Crystal record: K2AcSbSe4 (P2/m)

K2AcSbSe4 was built from K2AcSbTe4 (P2/m) by replacing Te by Se.

Structure relaxed by r2SCAN in our DFT code. Also run on that structure: the hybrid HSE06 (VASP). Relaxed separately: PBEsol (our DFT code) and the machine-learned potential PET-OMat-S.

Computing times, on virtual CPUs of a shared AMD EPYC server
Method | k-points | One run
r2SCAN (our DFT code) | 4×6×3 | 2.2 min on 1 CPU
PBEsol (our DFT code) | 4×6×3 | 60 s on 1 CPU
mBEEF (VASP) | 4×6×3 | not given
r2SCAN+SOC (our DFT code) | 4×6×3 | 3.4 min on 2 CPUs
HSE06 (VASP) | 2×3×2 | not given
DSH (VASP) | 2×3×2 | not given
PET-OMat-S | n/a | under 1 s on 1 CPU
One run is the wall time to compute the 8-atom cell from scratch, at fixed geometry with those k-points, plus any analysis of its bands, orbitals and charges, which differs between methods. One run of DSH (VASP) leaves out the run for its permittivity.

A machine-learned potential finds that this structure, once disturbed, distorts and gains at least 8 meV per atom. Spin-orbit coupling is left out of the properties listed below, though the crystal holds Ac and Sb.

The crystal is monoclinic (P2/m). Its primitive cell in extended XYZ format, in Å:
8
Lattice="7.6161 0 -0.0045 0 4.4055 0 -2.5389 0 7.6626" pbc="T T T"
K 0 0 0
K 3.808 2.203 -0.002
Sb 2.539 0 3.829
Se 0.122 0 5.498
Se 4.955 0 2.16
Se 1.379 2.203 2.217
Se 3.698 2.203 5.441
Ac -1.269 2.203 3.831

K has 6 Se at 3.29 to 3.43 Å; Ac has 6 Se at 3.09 to 3.10 Å; Sb has 6 Se at 2.94 to 2.97 Å.

At 0 K, r2SCAN finds it unstable, with imaginary vibration at the zone centre (down to 72i cm⁻¹).

Property | r2SCAN | HSE06 | PBEsol | PET-OMat-S
Band gap (eV) | 1.48 | 1.80 | 1.25 | n/a
Formation energy (eV/atom) | −1.424 | n/a | −1.216 | −1.237
Volume per atom (Å³) | 32.13 | n/a | 31.14 | 32.76
Bulk modulus (GPa) | n/a | n/a | 34 | 31
Harmonic-mean hole mass (m_e) | 0.92 | n/a | 0.84 | n/a
Mean electronic permittivity | 6.40 | n/a | 7.16 | n/a

In r2SCAN the gap is indirect; the valence edge is mainly Se p.